CaTi2WO8 (C2/m)

The starting structure is a calculated one from the Alexandria database (agm004898766).

Structure relaxed by HSE06 in our DFT code. Also run on that structure: MGGAC (VASP). Relaxed separately: r2SCAN (our DFT code) and the machine-learned potential PET-OMAD-S.

Computing times, on virtual CPUs of a shared AMD EPYC server
Method | k-points | One run
HSE06 (our DFT code) | 5×5×4 | 54 s on 2 CPUs
r2SCAN (our DFT code) | 5×5×4 | 46 s on 1 CPU
r2SCAN (our DFT code, second run) | 5×5×4 | 17 s on 1 CPU
MGGAC (VASP) | 5×5×4 | not given
HISS (our DFT code) | 3×3×3 | 50 s on 1 CPU
PET-OMAD-S | n/a | under 1 s on 1 CPU
One run is the wall time to compute the 12-atom cell from scratch, at fixed geometry with those k-points, plus any analysis of its bands, orbitals and charges, which differs between methods. Semilocal runs correct the energies, forces and stresses of HISS (our DFT code) for a coarse k-mesh, and a single run's time leaves them out.

Spin-orbit coupling is left out of the properties listed below, though the crystal holds W. MGGAC is a meta-GGA whose exchange comes from a model hole and depends on the kinetic energy density alone.

Property | Method and value
Band gap (eV) | HSE06 gives 3.54, r2SCAN gives 2.37, MGGAC gives 2.69
Formation energy (eV/atom) | HSE06 gives −2.821, r2SCAN gives −2.983
Volume per atom (Å³) | HSE06 gives 12.31, r2SCAN gives 12.04, PET-OMAD-S gives 11.62
Bulk modulus (GPa) | PET-OMAD-S gives 101
Harmonic-mean hole mass (m_e) | r2SCAN gives 2.09, MGGAC gives 2.10
Shear modulus (GPa) | PET-OMAD-S gives 61

In HSE06 the gap is indirect.

At 0 K, PBEsol in our DFT code finds no imaginary vibration at the zone centre, though PET-OMAD-S finds it unstable, with imaginary vibration at the zone centre (down to 51i cm⁻¹).

The crystal is monoclinic (C2/m). Its primitive cell in extended XYZ format, in Å:
12
Lattice="3.6224 -3.15 -0.0056 3.6224 3.15 -0.0056 -0.7921 0 6.4759" pbc="T T T"
O 1.46 0 3.534
O 4.993 0 2.931
O 1.594 0 6.439
O 4.859 0 0.026
O 3.416 -1.818 1.862
O 3.037 1.818 4.602
O 3.037 -1.818 4.602
O 3.416 1.818 1.862
Ca 0 0 0
Ti 2.632 0 5.009
Ti 3.821 0 1.456
W -0.396 0 3.238

Ca has 6 O at 2.30 to 2.39 Å; Ti has 5 O at 1.77 to 2.07 Å; W has 6 O at 1.88 to 1.92 Å.